Crystal record: SrAgCoF6 (Cc)

The starting structure is that of LiSrCrF6 (P-31c), with Cr replaced by Co, and Li replaced by Ag.

Method
VASP relaxed the atoms and the lattice in PBE+U, with PBE PAW potentials (F, Co, Sr_sv, Ag), a 520 eV cutoff, Gaussian smearing of 0.05 eV, U = 3.32 eV on Co d and 5×5×3 k-points along the computed cell's own vectors. r2SCAN was run once at that geometry, with no U, from the same starting spins. The spins are collinear and spin–orbit coupling is left out, so no moment has an orbital part. An atom's moment is the part within a sphere round it, so the atoms' moments needn't add up to the cell's. In a test, such moments on V to Ni lay typically 0.2 to 0.4 μB from measured ordered moments. In a test, a search of spin orders like the one below ended with antiparallel spins for three in four known antiferromagnets, and with parallel ones for seven in eight ferromagnets.

Computing times, on virtual CPUs of a shared Intel Xeon server
Method | k-points | Work | Runs | Total CPU time
PBE+U (VASP) | 5×5×3 | 1 cell of 18 atoms, relaxed | 29 | 47 h
r2SCAN (VASP) | 5×5×3 | 1 cell of 18 atoms, fixed geometry | 1 | 7.4 h
A total includes any relaxation, mostly from another method's geometry, and further runs for band edges, spin states, other properties or references, whose cells and meshes can differ.

The relaxed crystal lies within 0.1 Å of the higher symmetry P-31c. In a test of crystals so near a higher symmetry, about one in twenty had stopped over 1 meV per atom short of its minimum. The PBE+U formation energy is against the pure elements, each relaxed by the same method but with no U on Co. It includes the fitted corrections of Wang et al. (2021) that the Materials Project uses: −0.462 eV for each F and −1.638 eV for each Co. In a test on known compounds, such values lay typically 0.05 eV per atom from measured enthalpies, and over 0.18 in one case of ten. It doesn't show whether the crystal is stable against other compounds.

Structure
The crystal is monoclinic (Cc). Its 18-atom cell in extended XYZ format, in Å:
18
Lattice="5.7724 0.0162 -0.0013 -2.8721 4.9747 0.0026 -0.0024 0.0041 10.0272" pbc="T T T"
F 3.753 0.346 6.389
F -0.831 4.656 3.611
F 3.638 3.061 6.404
F 2.146 3.061 8.623
F -0.741 1.883 3.627
F 0.717 1.906 1.376
F 1.284 1.583 6.381
F 4.503 1.596 8.639
F 1.576 3.401 3.626
F -1.577 3.364 1.392
F 2.029 0.349 8.639
F 0.879 4.664 1.369
Co 2.892 1.648 7.513
Co 0.019 3.304 2.5
Sr -2.857 4.969 5.007
Sr 2.888 4.972 10.019
Ag 0.006 3.31 7.511
Ag 2.895 1.659 2.496

Spin moments in μB, in the same order of atoms:
PBE+U: 0.11 0.10 0.10 0.10 0.09 0.11 0.09 0.09 0.11 0.10 0.11 0.09 3.24 3.24 0.01 0.01 0.07 0.07
r2SCAN: 0.12 0.11 0.11 0.11 0.09 0.12 0.09 0.09 0.12 0.11 0.12 0.09 3.20 3.21 0.01 0.01 0.08 0.08

Results
Property | Method and value
Net spin moment of the 18-atom cell | PBE+U gives 8.00 μB, r2SCAN gives 8.00 μB
Formation energy | PBE+U gives −2.666 eV/atom
Volume | PBE+U gives 16.02 Å³ per atom

In PBE+U the state given has parallel spins, and a gap at the computed k-points. Its spins started with sizes of 4 μB on Co. The crystal was first relaxed from a start with parallel spins, and one other pattern of signs was then tried at that geometry. The first state was taken further. The other had antiparallel spins that cancel, and lay 1 meV per atom of Co above it. So small a difference leaves the true order open. The same was done from low starting moments on Co, which ended 42 meV per atom higher, with no moment on Co. While the symmetry was kept, the lowest of these states had partly filled d levels and no gap. So it was relaxed again with no symmetry, which lets the d orbitals fill otherwise. That lowered it by 18 meV per atom, and gave the structure and values here. The orders weren't compared again. Any distortions of under 0.02 Å were then averaged out. The crystal started in the space group P-31c and ended in Cc. That change may belong to this one state at 0 K, and need not be seen in a sample.